Computed properties of ScPb2BiS6 (Fm-3m)

ScPb2BiS6 was modelled from ScPb2AsS6 (Fm-3m; itself made from ScPb2TaO6 by substitution) by replacing As by Bi.

Method
The geometry is from PBEsol (GPAW, 550 eV cutoff) under symmetry constraints. Values from the machine-learned potential PET-OMAD-S follow a separate relaxation.

Computing times, on virtual CPUs of a shared server
Method | k-points | One run
PBEsol (GPAW) | 6×6×6 | 3 min on 2 CPUs
r2SCAN (VASP) | 6×6×6 | not given
HSE06 (VASP) | 3×3×3 | not given
PET-OMAD-S | n/a | under 1 s on 1 CPU
One run is the wall time to compute the 10-atom cell from scratch, at fixed geometry with those k-points, plus any analysis of its bands, orbitals and charges, which differs between methods.

A machine-learned potential finds that this structure, once disturbed, distorts and gains at least 352 meV per atom. The density of states is a broadened average over interpolated bands, and can be 20% or more from the value at the Fermi level itself. The formation energy's elemental references include the S8 molecule.

Structure
Cubic, Fm-3m (No. 225), with a = 9.988 Å
S 24e (0, 0, 0.244)
Sc 4a (0, 0, 0)
Bi 4b (0, 0, 1/2)
Pb 8c (1/4, 1/4, 1/4)

Properties
Property | Method and value
Formation energy (eV/atom) | PBEsol gives −0.329, PET-OMAD-S gives −0.334
Volume per atom (Å³) | PBEsol gives 24.91, PET-OMAD-S gives 24.88
Density of states at E_F (states/eV per atom) | PBEsol gives 0.61

It has no band gap in PBEsol, and the states at the Fermi level are mainly S p.

Stability
At 0 K, PET-OMAD-S finds it unstable, with imaginary vibration at the zone centre (down to 164i cm⁻¹).